Trigonal Mo2Ru2CN3 from first principles

The starting structure is that of MoN (P6_3/mmc), with 1/4 of the N replaced by C and 1/2 of the Mo replaced by Ru in one ordered arrangement.

Method
PBE: plane-wave DFT (VASP), gave the structure
MACE-MPA-0: machine-learned potential, relaxed for itself

Computing times, on virtual CPUs of a shared server
Method | k-points | One run
PBE (VASP) | 14×14×3 | 2.2 min on 1 CPU
TPSS (VASP) | 14×14×3 | 7.8 min on 2 CPUs
MACE-MPA-0 | n/a | under 1 s on 1 CPU
One run is the wall time to compute the 8-atom cell from scratch, at fixed geometry with those k-points, plus any analysis of its bands, orbitals and charges, which differs between methods.

A machine-learned potential finds that this structure, once disturbed, distorts and gains at least 169 meV per atom. The density of states is a broadened average over interpolated bands, and can be 20% or more from the value at the Fermi level itself. The formation energy's elemental references include diamond-cubic C.

Structure
{"space_group": "P3m1 (No. 156)", "abc_angstrom": [2.909, 2.909, 11.451], "angles": [90, 90, 120], "sites": [["C", "1b", 0.3333, 0.6667, 0.1303], ["N", "1b", 0.3333, 0.6667, 0.3934], ["N", "1c", 0.6667, 0.3333, 0.6315], ["N", "1c", 0.6667, 0.3333, 0.889], ["Mo", "1a", 0, 0, 0.496], ["Mo", "1a", 0, 0, 0.9953], ["Ru", "1a", 0, 0, 0.2336], ["Ru", "1a", 0, 0, 0.731]]}

Properties
Method | Formation energy (eV/atom) | Volume per atom (Å³) | Density of states at E_F (states/eV per atom)
PBE | 0.233 | 10.49 | 0.84
MACE-MPA-0 | 0.118 | 10.03 | n/a

It has no band gap in PBE, and the states at the Fermi level are mainly Ru d and Mo d.

Stability
At 0 K, MACE-MPA-0 finds it unstable, with imaginary vibration at the zone centre (down to 51i cm⁻¹). In PBE it is unstable against its elements.